Crystal record: ReMoS2Se2 (Pm)

ReMoS2Se2 was derived from WMoS2Se2 (Pm; itself made from MoSe2 by substitution) by replacing W by Re.

Method
VASP relaxed the cell in PBE+D3(BJ), with PBE PAW potentials (S, Se, Mo_sv, Re), a 450 eV cutoff, Gaussian smearing of 0.1 eV.

Computing times, on virtual CPUs of a shared server
Method | k-points | One run
PBE+D3(BJ) (VASP) | 7×11×6 | 3.7 min on 1 CPU
r2SCAN (VASP) | 7×11×6 | 5.3 min on 2 CPUs
One run is the wall time to compute the 6-atom cell from scratch, at fixed geometry with those k-points, plus any analysis of its bands, orbitals and charges, which differs between methods.

The density of states is a broadened average over interpolated bands, and can be 20% or more from the value at the Fermi level itself. The formation energy's elemental references include the S8 molecule.

Structure
The crystal is monoclinic (Pm). Its primitive cell in POSCAR format:
ReMoS2Se2
1.0
5.6284 0 0.0058
0 3.167 0
-1.8729 0 6.1632
S Se Mo Re
2 2 1 1
Direct
0.4197 0 0.2643
0.2452 0 0.7364
0.9236 0.5 0.2634
0.7488 0.5 0.7368
0.1925 0.5 0.0007
0.6375 0 0.0004

Properties
Formation energy (eV/atom): PBE+D3(BJ) gives −0.570
Volume per atom (Å³): PBE+D3(BJ) gives 18.32
Density of states at E_F (states/eV per atom): PBE+D3(BJ) gives 0.45

It has no band gap in PBE+D3(BJ), and the states at the Fermi level are mainly Re d and Mo d.